Trigonal In7GaN5Sb3 from first principles

In7GaN5Sb3 was derived from In7GaAs5Sb3 (R3m; itself made from InAs by substitution) by replacing As by N.

Method
Structure relaxed by r2SCAN in our DFT code. Relaxed separately: PBEsol (our DFT code) and the machine-learned potential PET-MAD-S 1.6.

Computing times, on virtual CPUs of a shared AMD EPYC server
Method | k-points | One run
r2SCAN (our DFT code) | 10×10×10 | 5.1 min on 4 CPUs
r2SCAN (VASP) | 10×10×10 | not given
PBEsol (our DFT code) | 10×10×10 | 3.2 min on 2 CPUs
r2SCAN+rVV10+SOC (our DFT code) | 10×10×10 | 4.7 min on 12 CPUs
HSE06 (our DFT code) | 5×5×5 | 1.7 min on 8 CPUs
HISS (our DFT code) | 5×5×5 | 1.7 min on 8 CPUs
PET-MAD-S 1.6 | n/a | under 1 s on 1 CPU
One run is the wall time to compute the 16-atom cell from scratch, at fixed geometry with those k-points, plus any analysis of its bands, orbitals and charges, which differs between methods.

An atom moved by 1.5 Å as the cell relaxed, so its bonds may not be those that it was built with. The cell's proportions changed by 33% as it relaxed. A machine-learned potential finds that this structure, once disturbed, distorts and gains at least 16 meV per atom. The density of states is a broadened average over interpolated bands, and can be 20% or more from the value at the Fermi level itself.

Structure
The crystal is trigonal (R3m). Its primitive cell in extended XYZ format, in Å:
16
Lattice="-3.5408 0 0 1.7704 -3.0664 0 1.7704 1.0221 31.0849" pbc="T T T"
Ga 0 -2.044 17.127
N 0 0 0.065
N 0 -2.044 9.099
N 0 0 11.973
N 0 -2.044 18.994
N 0 0 21.906
In -1.77 -1.022 0.803
In 0 -2.044 6.77
In 0 0 9.702
In -1.77 -1.022 12.575
In 0 0 19.81
In 1.77 -1.022 22.751
In 0 -2.044 28.955
Sb -1.77 -1.022 3.689
Sb 1.77 -1.022 15.564
Sb 1.77 -1.022 25.582

Stability
At 0 K, PBEsol finds a vibration that is very soft or unstable. In r2SCAN it is unstable against its elements.

Properties
Property | Method and value
Formation energy (eV/atom) | r2SCAN gives 0.097, PBEsol gives 0.152, PET-MAD-S 1.6 gives 0.074
Volume per atom (Å³) | r2SCAN gives 21.09, PBEsol gives 20.49, PET-MAD-S 1.6 gives 21.10
Density of states within 0.4 eV of E_F (states/eV per atom) | r2SCAN gives 0.20, PBEsol gives 0.26
Highest phonon at Γ (cm⁻¹) | PBEsol gives 654, PET-MAD-S 1.6 gives 664

It has no band gap in r2SCAN.